Crystal record: Y6InGaN8 (C2/m)

Y6InGaN8 was modelled from Y6ScGaN8 (C2/m; itself made from Y3ScN4 by substitution) by replacing Sc by In.

VASP relaxed the cell in LDA, with PBE PAW potentials (N, Ga_d, Y_sv, In_d), a 520 eV cutoff, Gaussian smearing of 0.02 eV. A copy was also relaxed with the machine-learned potential PET-OMAD-S.

Computing times, on virtual CPUs of a shared server
Method | k-points | One run
LDA (VASP) | 7×4×7 | 3.7 min on 6 CPUs
revTPSS (VASP) | 7×4×7 | 8.1 min on 8 CPUs
PET-OMAD-S | n/a | under 1 s on 1 CPU
One run is the wall time to compute the 16-atom cell from scratch, at fixed geometry with those k-points, plus any analysis of its bands, orbitals and charges, which differs between methods.

A machine-learned potential finds that this structure, once disturbed, distorts and gains at least 6 meV per atom. In LDA, the valence edge lies off the points of symmetry and was only roughly located, which at times puts the hole mass 10% or more off.

The crystal is monoclinic, C2/m (No. 12), with a = 21.498 Å, b = 3.372 Å, c = 5.836 Å, β = 95.1°. Its sites are N 4i (0.5560, 0, 0.177), 4i (0.1853, 0, 0.065), 4i (0.0578, 0, 0.696), 4i (0.3161, 0, 0.441); In 2d (0, 1/2, 1/2); Ga 2a (0, 0, 0); Y 4i (0.3812, 0, 0.125), 4i (0.2499, 0, 3/4), 4i (0.1189, 0, 0.372). Y has 6 N at 2.32 to 2.41 Å; In has 6 N at 2.32 to 2.33 Å; Ga has 6 N at 2.26 to 2.27 Å.

Property | Method and value
Band gap (eV) | LDA gives 0.72
Formation energy (eV/atom) | LDA gives −1.586, PET-OMAD-S gives −1.383
Volume per atom (Å³) | LDA gives 13.17, PET-OMAD-S gives 13.43
Bulk modulus (GPa) | PET-OMAD-S gives 164
Harmonic-mean hole mass (m_e) | LDA gives 0.62

In LDA the gap is indirect; the valence edge is mainly N p; the conduction edge is mainly Y d.

At 0 K, PET-OMAD-S finds it unstable, with imaginary vibration at the zone centre (down to 49i cm⁻¹).